Relaxed structures: LaAlO3

Shear strain was applied to LaAlO3 between [1-100] and [11-20]. The strain is the decrease of the right angle between them, in hundredths of a radian. Only the atoms relaxed in the strained cells.

LaAlO3 (R-3c), relaxed in PBEsol+D3(BJ) (Quantum ESPRESSO):
{"group": "R-3c", "cell": {"a": 5.321, "c": 12.973}, "sites": [["Al", "6b", 0, 0, 0], ["La", "6a", 0, 0, 0.25], ["O", "18e", 0, 0.4668, 0.25]]}

LaAlO3 (R-3c), relaxed in r2SCAN+SOC (our DFT code):
{"group": "R-3c", "cell": {"a": 5.368, "c": 13.11}, "sites": [["Al", "6b", 0, 0, 0], ["La", "6a", 0, 0, 0.25], ["O", "18e", 0, 0.4703, 0.25]]}

LaAlO3 (R-3c), +1.5% shear strain between [1-100] and [11-20], relaxed in r2SCAN (our DFT code):
{"group": "P-1", "cell": {"a": 5.334, "b": 5.346, "c": 5.369, "alpha": 60.15, "beta": 60.65, "gamma": 60.22}, "sites": [["Al", "1a", 0, 0, 0], ["Al", "1h", 0.5, 0.5, 0.5], ["La", "2i", 0.25, 0.2502, 0.2496], ["O", "2i", 0.2129, 0.7459, 0.2871], ["O", "2i", 0.2633, 0.7299, 0.7701], ["O", "2i", 0.2739, 0.226, 0.7676]]}

LaAlO3 (R-3c), +1.5% shear strain between [1-100] and [11-20], relaxed in PBEsol (our DFT code):
{"group": "P-1", "cell": {"a": 5.319, "b": 5.324, "c": 5.347, "alpha": 60.22, "beta": 89.75, "gamma": 60.18}, "sites": [["Al", "1a", 0, 0, 0], ["Al", "1f", 0.5, 0, 0.5], ["La", "2i", 0.2507, 0.4991, 0.7512], ["O", "2i", 0.2053, 0.0382, 0.7052], ["O", "2i", 0.2719, 0.5, 0.2325], ["O", "2i", 0.2738, 0.0047, 0.2215]]}

LaAlO3 (R-3c), +1.5% shear strain between [1-100] and [11-20], relaxed in PBEsol+D3(BJ) (Quantum ESPRESSO):
{"group": "P-1", "cell": {"a": 5.286, "b": 5.293, "c": 5.316, "alpha": 60.21, "beta": 89.75, "gamma": 60.19}, "sites": [["Al", "1a", 0, 0, 0], ["Al", "1f", 0.5, 0, 0.5], ["La", "2i", 0.2503, 0.4995, 0.7508], ["O", "2i", 0.2085, 0.0364, 0.7085], ["O", "2i", 0.2663, 0.5, 0.2291], ["O", "2i", 0.2757, 0.9958, 0.2285]]}

LaAlO3 (R-3c), +1.5% shear strain between [1-100] and [11-20], relaxed in r2SCAN+SOC (our DFT code):
{"group": "P-1", "cell": {"a": 5.333, "b": 5.346, "c": 5.368, "alpha": 60.15, "beta": 60.65, "gamma": 60.22}, "sites": [["Al", "1a", 0, 0, 0], ["Al", "1h", 0.5, 0.5, 0.5], ["La", "2i", 0.25, 0.2502, 0.2496], ["O", "2i", 0.2129, 0.7461, 0.2871], ["O", "2i", 0.2631, 0.7295, 0.7706], ["O", "2i", 0.2741, 0.2258, 0.7672]]}

LaAlO3 (R-3c), +2.25% shear strain between [1-100] and [11-20], relaxed in r2SCAN (our DFT code):
{"group": "P-1", "cell": {"a": 5.316, "b": 5.34, "c": 5.369, "alpha": 60.25, "beta": 60.97, "gamma": 60.37}, "sites": [["Al", "1a", 0, 0, 0], ["Al", "1h", 0.5, 0.5, 0.5], ["La", "2i", 0.2496, 0.2503, 0.2498], ["O", "2i", 0.2126, 0.7455, 0.2875], ["O", "2i", 0.2616, 0.7284, 0.7716], ["O", "2i", 0.2757, 0.2242, 0.7664]]}

LaAlO3 (R-3c), +2.25% shear strain between [1-100] and [11-20], relaxed in PBEsol (our DFT code):
{"group": "P-1", "cell": {"a": 5.301, "b": 5.318, "c": 5.353, "alpha": 60.22, "beta": 89.62, "gamma": 60.32}, "sites": [["Al", "1a", 0, 0, 0], ["Al", "1f", 0.5, 0, 0.5], ["La", "2i", 0.2502, 0.4994, 0.751], ["O", "2i", 0.2046, 0.0394, 0.7046], ["O", "2i", 0.268, 0.5, 0.2276], ["O", "2i", 0.2779, 0.9964, 0.2257]]}

LaAlO3 (R-3c), +2.25% shear strain between [1-100] and [11-20], relaxed in PBEsol+D3(BJ) (Quantum ESPRESSO):
{"group": "P-1", "cell": {"a": 5.269, "b": 5.287, "c": 5.321, "alpha": 60.22, "beta": 60.97, "gamma": 60.33}, "sites": [["Al", "1a", 0, 0, 0], ["Al", "1h", 0.5, 0.5, 0.5], ["La", "2i", 0.2499, 0.2503, 0.2495], ["O", "2i", 0.2079, 0.7441, 0.2921], ["O", "2i", 0.2648, 0.7282, 0.7719], ["O", "2i", 0.2774, 0.2226, 0.7711]]}

LaAlO3 (R-3c), +2.25% shear strain between [1-100] and [11-20], relaxed in r2SCAN+SOC (our DFT code):
{"group": "P-1", "cell": {"a": 5.316, "b": 5.34, "c": 5.369, "alpha": 60.25, "beta": 60.97, "gamma": 60.37}, "sites": [["Al", "1a", 0, 0, 0], ["Al", "1h", 0.5, 0.5, 0.5], ["La", "2i", 0.2496, 0.2503, 0.2498], ["O", "2i", 0.2125, 0.7456, 0.2876], ["O", "2i", 0.2615, 0.728, 0.772], ["O", "2i", 0.276, 0.2239, 0.7662]]}
